ZnSbTe2Cl (C2/m)

This crystal was derived from CdSbS2Cl (C2/m) by replacing S by Te, then replacing Cd by Zn.

HSE06: hybrid DFT (our DFT code), gave the structure
r2SCAN: meta-GGA DFT (our DFT code), relaxed for itself
PET-MAD-S 1.6: machine-learned potential, relaxed for itself

Computing times, on virtual CPUs of a shared AMD EPYC server
Method | k-points | One run
HSE06 (our DFT code) | 6×6×3 | 89 s on 6 CPUs
r2SCAN (our DFT code) | 6×6×3 | 1.8 min on 1 CPU
r2SCAN+SOC (our DFT code) | 6×6×3 | 3.2 min on 2 CPUs
HISS (our DFT code) | 4×4×2 | 86 s on 2 CPUs
PET-MAD-S 1.6 | n/a | 1 s on 1 CPU
One run is the wall time to compute the 10-atom cell from scratch, at fixed geometry with those k-points, plus any analysis of its bands, orbitals and charges, which differs between methods. Semilocal runs correct the energies, forces and stresses of HISS (our DFT code) for a coarse k-mesh, and a single run's time leaves them out.

A machine-learned potential finds that this structure, once disturbed, distorts and gains at least 58 meV per atom. Spin-orbit coupling is left out of the properties listed below, though the crystal holds Sb and Te.

The crystal is monoclinic (C2/m). Its primitive cell in POSCAR format:
ZnSbTe2Cl
1.0
7.0293 -2.0275 -0.2018
7.0293 2.0275 -0.2018
-0.3015 0 10.376
Te Cl Zn Sb
4 2 2 2
Direct
0.0783 0.0783 0.7573
0.9217 0.9217 0.2427
0.3654 0.3654 0.5542
0.6346 0.6346 0.4458
0.3978 0.3978 0.9198
0.6022 0.6022 0.0802
0 0 0
0 0 0.5
0.2844 0.2844 0.3012
0.7156 0.7156 0.6988

At 0 K, PBEsol in our DFT code finds it unstable, with imaginary vibration at the zone centre (down to 70i cm⁻¹).

Band gap (eV): HSE06 gives 1.29, r2SCAN gives 1.03
Formation energy (eV/atom): HSE06 gives −0.437, r2SCAN gives −0.445, PET-MAD-S 1.6 gives −0.466
Volume per atom (Å³): HSE06 gives 29.55, r2SCAN gives 29.11, PET-MAD-S 1.6 gives 29.30
Bulk modulus (GPa): PET-MAD-S 1.6 gives 24

In HSE06 the gap is indirect. vdW-DF3-opt1 typically makes a semiconductor's gap 1.2 eV too narrow. VdW-DF3-opt1 in the program Quantum ESPRESSO disagrees on the band gap, giving 0.54 eV. Local-orbital PBEsol in the program SIESTA disagrees on the band gap, giving 0.70 eV.